Relaxed structures: TaVN2

Films of TaVN2 with (100) faces were cut to different thicknesses. Each has the bulk's composition, and bare surfaces. Indices refer to the conventional cell of the ordered crystal (Imm2). On the hexagonal axes of the simpler crystal in which V and Ta aren't told apart, (100) is of the type {11-20}. The in-plane lattice was held at the bulk's, and all atoms relaxed.

TaVN2 (Imm2), relaxed in PBE (SIESTA):
{"group": "Imm2", "cell": {"a": 2.88, "b": 5.564, "c": 4.952}, "sites": [["N", "4d", 0, 0.2525, 0.3341], ["Ta", "2b", 0, 0.5, 0.0018], ["V", "2a", 0, 0, 0.9966]]}

The (100) surface of TaVN2 (Imm2), 4.3 Å film, relaxed in PBE (SIESTA):
12
Lattice="5.5643 0 0 0 4.9523 0 0 0 15.8492" pbc="T T F"
Ta 0 2.567 6.537
N 1.387 4.034 6.586
N 4.177 4.034 6.586
V 2.782 2.636 6.68
N 1.373 1.624 7.925
N 4.192 1.624 7.925
V 0 4.877 7.925
Ta 2.782 4.949 7.925
V 2.782 2.636 9.17
Ta 0 2.567 9.312
N 1.387 4.034 9.263
N 4.177 4.034 9.263

The (100) surface of TaVN2 (Imm2), 5.7 Å film, relaxed in PBE (SIESTA):
16
Lattice="5.5643 0 0 0 4.9523 0 0 0 17.2738" pbc="T T F"
Ta 0 2.587 6.535
N 1.394 4.023 6.604
N 4.17 4.023 6.604
V 2.782 2.618 6.684
Ta 2.782 0.005 7.881
N 1.39 1.64 7.871
N 4.174 1.64 7.871
V 0 4.922 7.901
V 2.782 2.446 9.373
Ta 0 2.481 9.392
N 1.392 4.116 9.403
N 4.173 4.116 9.403
V 0 0.142 10.59
Ta 2.782 0.111 10.739
N 1.388 1.547 10.67
N 4.176 1.547 10.67

The (100) surface of TaVN2 (Imm2), 7.1 Å film, relaxed in PBE (SIESTA):
20
Lattice="5.5643 0 0 0 4.9523 0 0 0 18.6984" pbc="T T F"
Ta 0 2.58 6.517
N 1.393 4.017 6.597
N 4.171 4.017 6.597
V 2.782 2.613 6.672
Ta 2.782 0.015 7.875
N 1.387 1.641 7.885
N 4.177 1.641 7.885
V 0 4.912 7.908
Ta 0 2.479 9.349
V 2.782 2.476 9.349
N 1.379 4.15 9.349
N 4.185 4.15 9.349
Ta 2.782 0.015 10.823
N 1.387 1.641 10.814
N 4.177 1.641 10.814
V 0 4.912 10.79
V 2.782 2.613 12.026
N 1.393 4.017 12.101
N 4.171 4.017 12.101
Ta 0 2.58 12.181

The (100) surface of TaVN2 (Imm2), 8.5 Å film, relaxed in PBE (SIESTA):
24
Lattice="5.5643 0 0 0 4.9523 0 0 0 20.123" pbc="T T F"
Ta 0 2.574 6.509
N 1.391 4.015 6.584
N 4.173 4.015 6.584
V 2.782 2.611 6.66
Ta 2.782 0.012 7.857
N 1.389 1.639 7.882
N 4.176 1.639 7.882
V 0 4.91 7.893
Ta 0 2.489 9.347
V 2.782 2.474 9.348
N 1.381 4.144 9.351
N 4.183 4.144 9.351
Ta 2.782 0.013 10.776
N 1.401 1.668 10.772
N 4.164 1.668 10.772
V 0 4.95 10.775
V 2.782 2.434 12.23
N 1.394 4.116 12.241
N 4.171 4.116 12.241
Ta 0 2.488 12.266
V 0 0.134 13.463
N 1.391 1.538 13.539
N 4.174 1.538 13.539
Ta 2.782 0.098 13.614
